Relaxed structures: Ga7P3As3Sb

One point defect at a time was put into Ga7P3As3Sb: Ga vacancy (site 6 of 7); Sb-on-As antisite (site 3 of 3); As interstitial. The perfect cell has 42 atoms. Its lattice was held, and the atoms relaxed.

A neutral Ga vacancy (site 6 of 7) in Ga7P3As3Sb (Cm), 42-atom cell, spin-polarized, relaxed in r2SCAN:
41
Lattice="-5.9814 3.4553 -0.0006 -0.0016 6.9077 0.0006 -0.004 2.3006 -22.8313" pbc="T T T"
Ga -0.004 2.3 -22.588
Ga -2 5.754 -22.588
Ga -3.993 9.211 -22.587
P -2.001 3.454 -21.87
P -3.993 6.903 -21.871
P -5.984 10.363 -21.871
Ga -2.039 3.478 -19.467
Ga -3.993 6.861 -19.467
Ga -5.946 10.386 -19.468
P -0.005 4.605 -18.785
P -1.999 8.059 -18.785
P -3.992 4.606 -18.685
Ga -5.984 8.06 -16.413
Ga -1.999 8.059 -16.412
As -5.804 5.654 -15.713
As -2.176 5.652 -15.711
As -3.99 9.421 -15.71
Ga -2.005 5.75 -13.277
Ga -5.974 5.751 -13.279
Ga -3.99 9.219 -13.277
P -1.993 3.451 -12.488
P -3.99 6.909 -12.487
P -0.004 6.905 -12.487
Ga -1.991 3.449 -10.165
Ga -3.99 6.913 -10.164
Ga -0.008 6.903 -10.164
Sb -3.989 4.605 -9.024
Sb -0.002 4.604 -9.011
Sb -1.996 8.058 -9.011
Ga -3.989 4.604 -6.365
Ga -0.002 4.604 -6.355
Ga -1.996 8.058 -6.355
As -5.981 5.756 -5.531
As -1.997 5.755 -5.53
As -3.99 9.211 -5.529
Ga -0.001 2.302 -3.057
Ga -1.996 5.756 -3.057
Ga -3.99 9.211 -3.055
As -1.994 3.454 -2.239
As -3.989 6.907 -2.238
As -0.003 6.908 -2.238

A neutral Ga vacancy (site 6 of 7) in Ga7P3As3Sb (Cm), 42-atom cell, spin-polarized, relaxed in PBEsol (doubtful: it relaxed to a cell whose proportions differ from the given one's by over 8%):
41
Lattice="-5.9694 3.4467 -0.0005 -0.0002 6.893 0.0005 -0.0032 2.2959 -22.8004" pbc="T T T"
Ga -0.004 2.295 -22.537
Ga -1.992 5.741 -22.537
Ga -3.983 9.187 -22.536
P -1.999 3.447 -21.819
P -3.983 6.883 -21.819
P -5.967 10.34 -21.819
Ga -2.045 3.475 -19.418
Ga -3.983 6.831 -19.416
Ga -5.92 10.368 -19.418
P -0.004 4.594 -18.753
P -1.993 8.04 -18.753
P -3.983 4.593 -18.565
Ga -0.003 4.596 -16.381
Ga -1.992 8.042 -16.381
As -5.732 5.607 -15.728
As -2.231 5.607 -15.727
As -3.982 9.467 -15.727
Ga -5.959 5.738 -13.291
Ga -2.003 5.738 -13.29
Ga -3.981 9.206 -13.288
P -1.986 3.445 -12.499
P -3.981 6.899 -12.499
P -0.007 6.891 -12.498
Ga -1.983 3.441 -10.176
Ga -3.981 6.904 -10.176
Ga -0.009 6.888 -10.175
Sb -3.981 4.596 -9.026
Sb -0.001 4.596 -9.003
Sb -1.991 8.042 -9.003
Ga -3.98 4.593 -6.367
Ga -0.001 4.594 -6.35
Ga -1.991 8.04 -6.35
As -5.968 5.741 -5.522
As -1.993 5.741 -5.521
As -3.981 9.192 -5.518
Ga -5.969 5.742 -3.047
Ga -1.991 5.742 -3.047
Ga -3.98 9.19 -3.042
As -1.988 3.446 -2.22
As -3.98 6.89 -2.219
As -0.002 6.892 -2.219

A neutral Sb-on-As antisite (site 3 of 3) in Ga7P3As3Sb (Cm), 42-atom cell, relaxed in r2SCAN:
42
Lattice="-5.9814 3.4553 -0.0006 -0.0016 6.9077 0.0006 -0.004 2.3006 -22.8313" pbc="T T T"
Ga -0.003 2.301 -22.663
Ga -1.998 5.754 -22.677
Ga -3.993 9.209 -22.663
P -1.998 3.458 -21.942
P -3.986 6.903 -21.942
P -0.011 6.902 -21.941
Ga -1.997 3.457 -19.582
Ga -3.987 6.904 -19.582
Ga -0.009 6.903 -19.581
P -4.007 4.595 -18.852
P -5.97 8.05 -18.852
P -1.998 8.076 -18.851
Ga -4.092 4.546 -16.5
Ga -5.885 8 -16.5
Ga -1.998 8.174 -16.499
As -0.003 2.301 -15.611
Sb -1.997 5.755 -15.619
As -3.992 9.21 -15.611
Ga -0.002 2.301 -13.143
Ga -3.991 9.21 -13.143
Ga -1.997 5.756 -13.033
P -1.996 3.439 -12.38
P -4.002 6.915 -12.379
P -5.973 10.369 -12.379
Ga -1.996 3.437 -10.04
Ga -4.005 6.916 -10.039
Ga -5.971 10.37 -10.039
Sb -3.98 4.611 -8.984
Sb -0.013 4.61 -8.983
Sb -1.997 8.048 -8.983
Ga -3.986 4.607 -6.36
Ga -0.005 4.606 -6.359
Ga -1.996 8.056 -6.359
As -5.982 5.757 -5.543
As -1.995 5.757 -5.535
As -3.99 9.21 -5.543
Ga -5.981 5.757 -3.099
Ga -1.996 5.759 -3.093
Ga -3.991 9.211 -3.098
As -1.995 3.454 -2.289
As -3.99 6.909 -2.279
As -5.983 10.364 -2.279

A neutral Sb-on-As antisite (site 3 of 3) in Ga7P3As3Sb (Cm), 42-atom cell, relaxed in PBEsol (doubtful: it relaxed to a cell whose proportions differ from the given one's by over 8%):
42
Lattice="-5.9694 3.4467 -0.0005 -0.0002 6.893 0.0005 -0.0032 2.2959 -22.8004" pbc="T T T"
Ga -5.972 5.743 -22.618
Ga -1.993 5.742 -22.634
Ga -3.983 9.189 -22.618
P -1.993 3.451 -21.91
P -3.977 6.888 -21.91
P -0.009 6.888 -21.909
Ga -1.993 3.45 -19.553
Ga -3.978 6.889 -19.553
Ga -0.008 6.889 -19.552
P -3.997 4.585 -18.832
P -5.957 8.032 -18.832
P -1.993 8.058 -18.831
Ga -4.083 4.535 -16.487
Ga -5.871 7.982 -16.487
Ga -1.992 8.157 -16.486
As -0.002 2.296 -15.594
Sb -1.992 5.742 -15.603
As -3.982 9.189 -15.594
Ga -0.002 2.297 -13.133
Ga -3.982 9.19 -13.133
Ga -1.992 5.743 -13.021
P -1.992 3.431 -12.378
P -3.994 6.899 -12.377
P -5.959 10.346 -12.377
Ga -1.992 3.426 -10.047
Ga -3.998 6.902 -10.046
Ga -5.955 10.348 -10.046
Sb -3.968 4.601 -8.965
Sb -0.014 4.601 -8.965
Sb -1.991 8.027 -8.965
Ga -3.977 4.596 -6.342
Ga -0.004 4.596 -6.341
Ga -1.991 8.039 -6.341
As -5.969 5.743 -5.53
As -1.991 5.745 -5.519
As -3.981 9.19 -5.529
Ga -5.968 5.744 -3.084
Ga -1.99 5.747 -3.077
Ga -3.982 9.19 -3.084
As -1.99 3.446 -2.277
As -3.981 6.894 -2.265
As -5.969 10.341 -2.265

A neutral As interstitial in Ga7P3As3Sb (Cm), 42-atom cell, relaxed in r2SCAN:
43
Lattice="-5.9814 3.4553 -0.0006 -0.0016 6.9077 0.0006 -0.004 2.3006 -22.8313" pbc="T T T"
Ga -5.951 5.774 -22.579
Ga -1.971 5.773 -22.602
Ga -3.962 9.232 -22.608
P -1.966 3.471 -21.904
P -3.956 6.932 -21.902
P -5.951 10.375 -21.905
Ga -1.948 3.466 -19.567
Ga -3.937 6.926 -19.565
Ga -5.929 10.37 -19.569
P -3.934 4.625 -18.869
P -5.936 8.069 -18.865
P -1.932 8.066 -18.871
Ga -3.91 4.629 -16.538
Ga -5.925 8.061 -16.532
Ga -1.9 8.05 -16.542
As -3.902 9.212 -15.825
As -5.903 5.764 -15.724
As -1.921 5.764 -15.702
Ga -3.891 9.216 -13.436
Ga -1.896 5.747 -13.262
Ga -5.871 5.761 -13.297
P -1.894 3.438 -12.622
P -3.894 6.932 -12.615
P -5.868 10.365 -12.642
Ga -4.909 9.876 -10.571
Ga -2.421 3.371 -10.339
Ga -4.229 7.393 -10.341
Sb -0.413 4.361 -8.795
Sb -3.517 5.319 -8.792
Sb -2.105 8.11 -8.83
As -5.799 10.461 -8.44
Ga -0.053 4.582 -6.156
Ga -4.008 4.673 -6.221
Ga -2.074 8.114 -6.171
As -0.039 2.296 -5.375
As -2.008 5.808 -5.374
As -4.054 9.263 -5.42
Ga -5.976 5.771 -2.958
Ga -1.974 5.793 -2.96
Ga -3.993 9.247 -2.989
As -1.988 3.481 -2.197
As -3.979 6.94 -2.201
As -5.967 10.388 -2.16

A neutral As interstitial in Ga7P3As3Sb (Cm), 42-atom cell, relaxed in PBEsol:
43
Lattice="-5.9694 3.4467 -0.0005 -0.0002 6.893 0.0005 -0.0032 2.2959 -22.8004" pbc="T T T"
Ga -1.966 5.762 -22.558
Ga -3.952 9.209 -22.566
Ga -5.941 5.76 -22.536
P -1.964 3.463 -21.876
P -3.95 6.915 -21.874
P -5.938 10.351 -21.876
Ga -1.949 3.457 -19.539
Ga -3.933 6.911 -19.537
Ga -5.92 10.347 -19.54
P -3.931 4.616 -18.851
P -1.933 8.048 -18.851
P -5.931 8.049 -18.845
Ga -3.91 4.62 -16.523
Ga -5.925 8.04 -16.516
Ga -1.905 8.032 -16.524
As -3.907 9.192 -15.812
As -5.9 5.746 -15.704
As -1.925 5.751 -15.677
Ga -3.905 9.205 -13.424
Ga -5.867 5.746 -13.279
Ga -1.902 5.744 -13.238
P -1.906 3.428 -12.633
P -3.899 6.928 -12.611
P -5.869 10.344 -12.599
Ga -4.918 9.867 -10.513
Ga -2.432 3.336 -10.364
Ga -4.191 7.379 -10.338
Sb -0.406 4.338 -8.809
Sb -3.446 5.317 -8.795
Sb -2.05 8.095 -8.823
As -5.728 10.445 -8.335
Ga -4.011 4.646 -6.219
Ga -0.039 4.58 -6.164
Ga -2.065 8.099 -6.167
As -0.04 2.297 -5.373
As -2.007 5.789 -5.391
As -4.04 9.238 -5.4
Ga -5.959 5.76 -2.951
Ga -1.963 5.78 -2.967
Ga -3.977 9.224 -2.97
As -1.979 3.477 -2.188
As -3.963 6.921 -2.194
As -5.953 10.365 -2.154

A neutral As interstitial in Ga7P3As3Sb (Cm), 42-atom cell, relaxed in r2SCAN+D3(BJ)-ATM:
43
Lattice="-5.9579 3.4375 0.0028 0.002 6.8785 -0.0028 0.017 2.3022 -22.7492" pbc="T T T"
Ga -5.907 5.757 -22.495
Ga -1.942 5.759 -22.522
Ga -3.924 9.201 -22.528
P -1.939 3.465 -21.826
P -3.92 6.911 -21.823
P -5.906 10.338 -21.826
Ga -1.921 3.461 -19.495
Ga -3.901 6.906 -19.493
Ga -5.884 10.334 -19.497
P -3.9 4.615 -18.8
P -5.893 8.043 -18.796
P -1.903 8.042 -18.805
Ga -3.875 4.62 -16.474
Ga -5.882 8.036 -16.47
Ga -1.871 8.027 -16.482
As -3.866 9.183 -15.766
As -5.861 5.748 -15.664
As -1.892 5.751 -15.641
Ga -3.858 9.187 -13.385
Ga -5.831 5.745 -13.246
Ga -1.869 5.734 -13.208
P -1.868 3.433 -12.576
P -3.86 6.91 -12.571
P -5.827 10.334 -12.59
Ga -4.866 9.846 -10.527
Ga -2.389 3.367 -10.301
Ga -4.205 7.373 -10.31
Sb -0.398 4.336 -8.761
Sb -3.493 5.306 -8.762
Sb -2.083 8.076 -8.807
As -5.762 10.411 -8.398
Ga -3.996 4.645 -6.205
Ga -2.067 8.076 -6.158
Ga -0.056 4.555 -6.13
As -0.043 2.279 -5.357
As -2.005 5.779 -5.359
As -4.039 9.217 -5.404
Ga -1.966 5.766 -2.954
Ga -3.974 9.203 -2.983
Ga -5.952 5.74 -2.946
As -1.981 3.464 -2.191
As -3.962 6.907 -2.195
As -5.941 10.337 -2.153
